Relaxed structures: MoOCl4

In MoOCl4, a fraction x of the Cl atoms was replaced by I. Every composition used one cell of 6 atoms with 4 of these sites, and the atoms and the lattice relaxed.

MoOCl4 (I4), relaxed in rev-vdW-DF2 (VASP):
{"group": "I4", "cell": {"a": 8.312, "c": 3.974}, "sites": [["Cl", "8c", 0.0733, 0.7362, 0.9576], ["Mo", "2a", 0, 0, 0.87], ["O", "2a", 0, 0, 0.4388]]}

MoOCl4 (I4), relaxed in vdW-DF3-opt2 (Quantum ESPRESSO):
{"group": "I4", "cell": {"a": 8.262, "c": 3.97}, "sites": [["Cl", "8c", 0.0742, 0.7348, 0.9578], ["Mo", "2a", 0, 0, 0.8699], ["O", "2a", 0, 0, 0.4382]]}

MoOCl4 (I4), relaxed in LDA (SIESTA):
{"group": "I4", "cell": {"a": 7.819, "c": 3.828}, "sites": [["Cl", "8c", 0.0824, 0.7228, 0.957], ["Mo", "2a", 0, 0, 0.8826], ["O", "2a", 0, 0, 0.4287]]}

MoOICl3 (P1), relaxed in vdW-DF3-opt2 (Quantum ESPRESSO):
6
Lattice="-4.3291 4.5651 1.8457 4.3622 -4.625 2.0342 4.1331 4.4309 -1.9681" pbc="T T T"
Cl 0.671 2.189 0.176
I 6.003 0.538 0.284
Mo 0.08 -0.026 0.454
Cl 3.563 2.16 2.049
Cl -2.04 3.885 2.005
O 0.084 -0.056 2.194

MoOICl3 (P1), relaxed in r2SCAN+rVV10 (VASP):
6
Lattice="-4.3411 4.5897 1.8848 4.3696 -4.6422 2.0469 4.1369 4.44 -1.9907" pbc="T T T"
Cl 0.667 2.173 0.176
I 6.029 0.521 0.261
Mo 0.073 -0.027 0.497
Cl -2.07 3.934 2.037
Cl 3.581 2.184 2.085
O 0.076 -0.055 2.209

MoOICl3 (P1), relaxed in LDA (SIESTA):
6
Lattice="-4.1556 4.3761 1.8333 4.1668 -4.4107 1.9153 3.9418 4.2002 -1.8978" pbc="T T T"
I 5.64 0.552 0.222
Cl 0.674 2.181 0.177
Mo 0.092 -0.019 0.355
Cl 3.308 1.982 2.014
Cl -1.885 3.644 2.025
O 0.087 -0.038 2.135

MoOI3Cl (Cm), relaxed in vdW-DF3-opt2 (Quantum ESPRESSO):
{"group": "Cm", "cell": {"a": 13.343, "b": 3.765, "c": 9.156, "beta": 132.55}, "sites": [["Cl", "2a", 0.1779, 0, 0.1678], ["I", "2a", 0.0188, 0, 0.3624], ["I", "2a", 0.1865, 0.5, 0.8357], ["I", "2a", 0.363, 0.5, 0.6367], ["Mo", "2a", 0.4469, 0.5, 0.9986], ["O", "2a", 0.4463, 0, 0.9989]]}

MoOI3Cl (Cm), relaxed in r2SCAN+rVV10 (VASP):
{"group": "Cm", "cell": {"a": 13.441, "b": 3.758, "c": 9.224, "beta": 132.49}, "sites": [["Cl", "2a", 0.2047, 0.5, 0.8326], ["I", "2a", 0.014, 0, 0.3582], ["I", "2a", 0.191, 0, 0.1637], ["I", "2a", 0.363, 0.5, 0.6424], ["Mo", "2a", 0.4331, 0.5, 0.0016], ["O", "2a", 0.4336, 0, 0.0015]]}

MoOI3Cl (Cm), relaxed in LDA (SIESTA):
{"group": "Cm", "cell": {"a": 12.703, "b": 3.725, "c": 8.764, "beta": 132.48}, "sites": [["Cl", "2a", 0.1925, 0.5, 0.8289], ["I", "2a", 0.0243, 0, 0.3787], ["I", "2a", 0.2011, 0, 0.1652], ["I", "2a", 0.3573, 0.5, 0.6255], ["Mo", "2a", 0.4319, 0.5, 0.001], ["O", "2a", 0.4323, 0, 0.0006]]}

MoOI4 (I4/m), relaxed in vdW-DF3-opt2 (Quantum ESPRESSO):
{"group": "I4/m", "cell": {"a": 9.777, "c": 3.776}, "sites": [["I", "8h", 0.0774, 0.7327, 0.5], ["Mo", "2b", 0, 0, 0.5], ["O", "2a", 0, 0, 0]]}

MoOI4 (I4/m), relaxed in r2SCAN+rVV10 (VASP):
{"group": "I4/m", "cell": {"a": 9.862, "c": 3.769}, "sites": [["I", "8h", 0.0752, 0.7355, 0.5], ["Mo", "2b", 0, 0, 0.5], ["O", "2a", 0, 0, 0]]}

MoOI4 (I4/m), relaxed in LDA (SIESTA):
{"group": "I4/m", "cell": {"a": 9.361, "c": 3.737}, "sites": [["I", "8h", 0.0838, 0.7251, 0.5], ["Mo", "2b", 0, 0, 0.5], ["O", "2a", 0, 0, 0]]}
